Relaxed structures: MgO

In MgO, one Mg atom in 18 was replaced by Ga or In. All runs used one cell of 36 atoms, in which the atoms and the lattice relaxed.

In substituting for Mg in MgO (P63mc), 1 in 18, relaxed in PBEsol (VASP):
{"group": "R3m", "cell": {"a": 9.933, "c": 15.372}, "sites": [["In", "3a", 0, 0, 0.2789], ["Mg", "3a", 0, 0, 0.6147], ["Mg", "3a", 0, 0, 0.9461], ["Mg", "9b", 0.1069, 0.5535, 0.7763], ["Mg", "9b", 0.1095, 0.5548, 0.1169], ["Mg", "9b", 0.1107, 0.5554, 0.4464], ["Mg", "18c", 0.003, 0.3339, 0.6124], ["O", "3a", 0, 0, 0.1381], ["O", "3a", 0, 0, 0.4835], ["O", "3a", 0, 0, 0.8153], ["O", "9b", 0.097, 0.5485, 0.987], ["O", "9b", 0.1102, 0.5551, 0.6471], ["O", "9b", 0.1108, 0.5554, 0.3158], ["O", "18c", 0.0001, 0.3322, 0.1497]]}
